Relaxed structures: Li8Ag

In Li8Ag, every Ag atom was replaced by Cu, Zn, In or Hg. Each began in the structure of Li8Ag, and the atoms and the lattice relaxed within its symmetry.

Li8Ag (I4/mmm), relaxed in r2SCAN-L (VASP):
{"group": "I4/mmm", "cell": {"a": 8.656, "c": 4.274}, "sites": [["Ag", "2a", 0, 0, 0], ["Li", "8h", 0.1596, 0.1596, 0.5], ["Li", "8i", 0, 0.3303, 0]]}

Li8Ag (I4/mmm), relaxed in AM05 (SIESTA):
{"group": "I4/mmm", "cell": {"a": 8.805, "c": 4.196}, "sites": [["Ag", "2a", 0, 0, 0], ["Li", "8h", 0.1589, 0.1589, 0.5], ["Li", "8i", 0, 0.3251, 0]]}

Li8Cu (I4/mmm), relaxed in AM05 (SIESTA):
{"group": "I4/mmm", "cell": {"a": 8.674, "c": 4.136}, "sites": [["Cu", "2a", 0, 0, 0], ["Li", "8h", 0.1565, 0.1565, 0.5], ["Li", "8i", 0, 0.3215, 0]]}

Li8Zn (I4/mmm), relaxed in PBEsol (VASP):
{"group": "I4/mmm", "cell": {"a": 8.686, "c": 4.292}, "sites": [["Li", "8h", 0.158, 0.158, 0.5], ["Li", "8i", 0, 0.3232, 0], ["Zn", "2a", 0, 0, 0]]}

Li8Zn (I4/mmm), relaxed in AM05 (SIESTA):
{"group": "I4/mmm", "cell": {"a": 8.688, "c": 4.26}, "sites": [["Li", "8h", 0.159, 0.159, 0.5], ["Li", "8i", 0, 0.3248, 0], ["Zn", "2a", 0, 0, 0]]}

Li8In (I4/mmm), relaxed in PBEsol (VASP):
{"group": "I4/mmm", "cell": {"a": 9.019, "c": 4.197}, "sites": [["In", "2a", 0, 0, 0], ["Li", "8h", 0.1618, 0.1618, 0.5], ["Li", "8i", 0, 0.3282, 0]]}

Li8In (I4/mmm), relaxed in AM05 (SIESTA):
{"group": "I4/mmm", "cell": {"a": 9.03, "c": 4.242}, "sites": [["In", "2a", 0, 0, 0], ["Li", "8h", 0.1641, 0.1641, 0.5], ["Li", "8i", 0, 0.3307, 0]]}

Li8Hg (I4/mmm), relaxed in PBEsol (VASP) (doubtful: two programs disagree under PBEsol):
{"group": "I4/mmm", "cell": {"a": 8.769, "c": 4.307}, "sites": [["Hg", "2a", 0, 0, 0], ["Li", "8h", 0.1583, 0.1583, 0.5], ["Li", "8i", 0, 0.325, 0]]}

Li8Hg (I4/mmm), relaxed in r2SCAN-L (VASP):
{"group": "I4/mmm", "cell": {"a": 8.679, "c": 4.328}, "sites": [["Hg", "2a", 0, 0, 0], ["Li", "8h", 0.1595, 0.1595, 0.5], ["Li", "8i", 0, 0.3222, 0]]}

Li8Hg (I4/mmm), relaxed in AM05 (SIESTA):
{"group": "I4/mmm", "cell": {"a": 8.725, "c": 4.297}, "sites": [["Hg", "2a", 0, 0, 0], ["Li", "8h", 0.1596, 0.1596, 0.5], ["Li", "8i", 0, 0.326, 0]]}

Li8In (I4/mmm), held on the lattice of Li8Ag, relaxed in r2SCAN (VASP):
{"group": "I4/mmm", "cell": {"a": 8.789, "c": 4.25}, "sites": [["In", "2a", 0, 0, 0], ["Li", "8h", 0.1633, 0.1633, 0.5], ["Li", "8i", 0, 0.3289, 0]]}

Li8In (I4/mmm), held on the lattice of Li8Ag, relaxed in PBEsol (VASP):
{"group": "I4/mmm", "cell": {"a": 8.791, "c": 4.218}, "sites": [["In", "2a", 0, 0, 0], ["Li", "8h", 0.1629, 0.1629, 0.5], ["Li", "8i", 0, 0.3298, 0]]}

Li8In (I4/mmm), held on the lattice of Li8Ag, relaxed in AM05 (SIESTA):
{"group": "I4/mmm", "cell": {"a": 8.79, "c": 4.211}, "sites": [["In", "2a", 0, 0, 0], ["Li", "8h", 0.1652, 0.1652, 0.5], ["Li", "8i", 0, 0.3319, 0]]}
